Relaxed structures: Mg2SnSiN4

One point defect at a time was put into Mg2SnSiN4: Mg vacancy (site 1 of 2); Mg vacancy (site 2 of 2); Si vacancy. The perfect cell has 32 atoms. Its lattice was held, and the atoms relaxed.

A neutral Mg vacancy (site 1 of 2) in Mg2SnSiN4 (I-4), 32-atom cell, spin-polarized, relaxed in PBE (VASP):
{"group": "I-4", "cell": {"a": 6.701, "c": 17.778}, "sites": [["Mg", "2b", 0, 0, 0.5], ["Mg", "2c", 0, 0.5, 0.25], ["Mg", "2d", 0, 0.5, 0.75], ["Mg", "8g", 0.2487, 0.7495, 0.3743], ["N", "8g", 0.0006, 0.7806, 0.1937], ["N", "8g", 0.0012, 0.2805, 0.443], ["N", "8g", 0.0015, 0.782, 0.6945], ["N", "8g", 0.0019, 0.6935, 0.9377], ["Si", "4e", 0, 0, 0.2497], ["Si", "4f", 0, 0.5, 0.0029], ["Sn", "8g", 0.2492, 0.2492, 0.8746]]}

A neutral Mg vacancy (site 2 of 2) in Mg2SnSiN4 (I-4), 32-atom cell, spin-polarized, relaxed in PBE (VASP):
{"group": "I-4", "cell": {"a": 6.701, "c": 17.778}, "sites": [["Mg", "2a", 0, 0, 0], ["Mg", "2b", 0, 0, 0.5], ["Mg", "2c", 0, 0.5, 0.25], ["Mg", "8g", 0.2497, 0.2498, 0.8747], ["N", "8g", 0.0289, 0.7451, 0.4336], ["N", "8g", 0.03, 0.2522, 0.1808], ["N", "8g", 0.0303, 0.2252, 0.6747], ["N", "8g", 0.0319, 0.7519, 0.9298], ["Si", "8g", 0.2449, 0.7454, 0.3767], ["Sn", "4e", 0, 0, 0.2468], ["Sn", "4f", 0, 0.5, 0.5032]]}
